Crystal record: CaAu3Zn3 (P63/m)

The starting structure is a calculated one from the Alexandria database (agm005953530).

Structure relaxed by r2SCAN in a DFT program. Also run on that structure: the hybrid HSE12. Relaxed separately: PBEsol and the machine-learned potential PET-OMat-S.

Computing times, on virtual CPUs of a shared Intel Xeon server
Method | k-points | One run
r2SCAN | 5×5×8 | 1.8 min on 2 CPUs
PBEsol | 5×5×8 | 99 s on 2 CPUs
HSE06 | 5×5×8 | 2.3 min on 12 CPUs
HSE12 | 5×5×8 | 2.2 min on 12 CPUs
PET-OMat-S | n/a | under 1 s on 1 CPU
One run is the wall time to compute the 14-atom cell from scratch, at fixed geometry with those k-points, plus any analysis of its bands, orbitals and charges, which differs between methods.

HSE12 tends to make a metal's bands too wide and its moments too large, so a GGA is often nearer to measurement. HSE12 is a refit of the screened hybrid HSE06, with more exact exchange. The density of states is a broadened average over interpolated bands, and can be 20% or more from the value at the Fermi level itself.

data_CaAu3Zn3
_symmetry_space_group_name_H-M 'P63/m'
_symmetry_Int_Tables_number 176
_cell_length_a 8.437
_cell_length_b 8.437
_cell_length_c 4.148
_cell_angle_alpha 90
_cell_angle_beta 90
_cell_angle_gamma 120
loop_
_atom_site_label
_atom_site_fract_x
_atom_site_fract_y
_atom_site_fract_z
Ca1 0.3333 0.6667 0.25
Zn1 0.2024 0.2044 0.25
Au1 0.4099 0.0426 0.25

Property | Method and value
Formation energy (eV/atom) | r2SCAN gives −0.388, PBEsol gives −0.351, PET-OMat-S gives −0.379
Volume per atom (Å³) | r2SCAN gives 18.26, PBEsol gives 17.75, PET-OMat-S gives 18.86
Bulk modulus (GPa) | PET-OMat-S gives 65
Density of states within 0.4 eV of E_F (states/eV per atom) | r2SCAN gives 0.24, PBEsol gives 0.27, HSE12 gives 0.19

It has no band gap in r2SCAN. It has none in HSE06 or HSE12 either. With 6×6×10 k-points in place of 5×5×8, r2SCAN gives a density of states within 0.4 eV of E_F of 0.26 states/eV per atom.

At 0 K, PET-OMat-S finds no imaginary vibration in a supercell of 28 atoms.